Relaxed structures: LiCu2P2

The amount of S in LiCu2P2 was varied, by putting it in place of one P atom in cells of 25 and 10 atoms. In each cell the atoms and the lattice relaxed.

S substituting for P in LiCu2P2 (I4/mmm), 10% S, relaxed in PBE (GPAW):
{"group": "I4", "cell": {"a": 8.794, "c": 9.567}, "sites": [["Cu", "4b", 0, 0.5, 0.1466], ["Cu", "8c", 0.0992, 0.7979, 0.6501], ["Cu", "8c", 0.104, 0.794, 0.1581], ["Li", "2a", 0, 0, 0.4024], ["Li", "8c", 0.1012, 0.3123, 0.895], ["P", "2a", 0, 0, 0.7804], ["P", "8c", 0.0994, 0.3007, 0.2867], ["P", "8c", 0.1008, 0.2991, 0.5135], ["S", "2a", 0, 0, 0.0104]]}

S substituting for P in LiCu2P2 (I4/mmm), 25% S, relaxed in PBE (GPAW):
10
Lattice="-4.7964 -1.9967 -1.9967 -4.7964 1.9967 1.9967 0 3.9311 -3.9311" pbc="T T T"
Cu -2.329 2.02 -3.953
S -8.512 1.966 -1.966
Li -4.964 1.966 -1.966
P -1.141 1.966 -1.966
Cu -2.329 3.953 -2.02
Cu -2.329 -0.022 -1.911
P -5.888 0 0
P -3.707 0 0
Li -0.048 0 0
Cu -2.329 1.911 0.022
